Relaxed structures: Zn8S7Se

Hydrostatic pressure was applied to Zn8S7Se. The atoms and the lattice relaxed at each pressure.

Zn8S7Se (P3m1), at 5 GPa, relaxed in PBEsol (VASP):
{"group": "P3m1", "cell": {"a": 3.739, "c": 24.482}, "sites": [["S", "1a", 0, 0, 0.3426], ["S", "1a", 0, 0, 0.9717], ["S", "1b", "1/3", "2/3", 0.0952], ["S", "1b", "1/3", "2/3", 0.5897], ["S", "1c", "2/3", "1/3", 0.2187], ["S", "1c", "2/3", "1/3", 0.4662], ["S", "1c", "2/3", "1/3", 0.8482], ["Se", "1a", 0, 0, 0.7174], ["Zn", "1a", 0, 0, 0.2493], ["Zn", "1a", 0, 0, 0.6199], ["Zn", "1a", 0, 0, 0.8786], ["Zn", "1b", "1/3", "2/3", 0.0021], ["Zn", "1b", "1/3", "2/3", 0.4966], ["Zn", "1c", "2/3", "1/3", 0.1256], ["Zn", "1c", "2/3", "1/3", 0.3731], ["Zn", "1c", "2/3", "1/3", 0.7556]]}

Zn8S7Se (P3m1), at 10 GPa, relaxed in PBEsol (VASP):
{"group": "P3m1", "cell": {"a": 3.681, "c": 24.123}, "sites": [["S", "1a", 0, 0, 0.3425], ["S", "1a", 0, 0, 0.9718], ["S", "1b", "1/3", "2/3", 0.0952], ["S", "1b", "1/3", "2/3", 0.5896], ["S", "1c", "2/3", "1/3", 0.2187], ["S", "1c", "2/3", "1/3", 0.4661], ["S", "1c", "2/3", "1/3", 0.8483], ["Se", "1a", 0, 0, 0.7171], ["Zn", "1a", 0, 0, 0.2493], ["Zn", "1a", 0, 0, 0.6198], ["Zn", "1a", 0, 0, 0.8788], ["Zn", "1b", "1/3", "2/3", 0.0022], ["Zn", "1b", "1/3", "2/3", 0.4965], ["Zn", "1c", "2/3", "1/3", 0.1256], ["Zn", "1c", "2/3", "1/3", 0.3731], ["Zn", "1c", "2/3", "1/3", 0.7558]]}

Zn8S7Se (P3m1), at 15 GPa, relaxed in PBEsol (VASP):
{"group": "P3m1", "cell": {"a": 3.633, "c": 23.824}, "sites": [["S", "1a", 0, 0, 0.3425], ["S", "1a", 0, 0, 0.9719], ["S", "1b", "1/3", "2/3", 0.0953], ["S", "1b", "1/3", "2/3", 0.5895], ["S", "1c", "2/3", "1/3", 0.2187], ["S", "1c", "2/3", "1/3", 0.466], ["S", "1c", "2/3", "1/3", 0.8484], ["Se", "1a", 0, 0, 0.7169], ["Zn", "1a", 0, 0, 0.2493], ["Zn", "1a", 0, 0, 0.6197], ["Zn", "1a", 0, 0, 0.8789], ["Zn", "1b", "1/3", "2/3", 0.0023], ["Zn", "1b", "1/3", "2/3", 0.4964], ["Zn", "1c", "2/3", "1/3", 0.1257], ["Zn", "1c", "2/3", "1/3", 0.3731], ["Zn", "1c", "2/3", "1/3", 0.756]]}

Zn8S7Se (P3m1), at 20 GPa, relaxed in PBEsol (VASP):
{"group": "P3m1", "cell": {"a": 3.591, "c": 23.572}, "sites": [["S", "1a", 0, 0, 0.3425], ["S", "1a", 0, 0, 0.9719], ["S", "1b", "1/3", "2/3", 0.0953], ["S", "1b", "1/3", "2/3", 0.5893], ["S", "1c", "2/3", "1/3", 0.2187], ["S", "1c", "2/3", "1/3", 0.466], ["S", "1c", "2/3", "1/3", 0.8485], ["Se", "1a", 0, 0, 0.7166], ["Zn", "1a", 0, 0, 0.2493], ["Zn", "1a", 0, 0, 0.6195], ["Zn", "1a", 0, 0, 0.879], ["Zn", "1b", "1/3", "2/3", 0.0024], ["Zn", "1b", "1/3", "2/3", 0.4963], ["Zn", "1c", "2/3", "1/3", 0.1257], ["Zn", "1c", "2/3", "1/3", 0.3731], ["Zn", "1c", "2/3", "1/3", 0.7562]]}
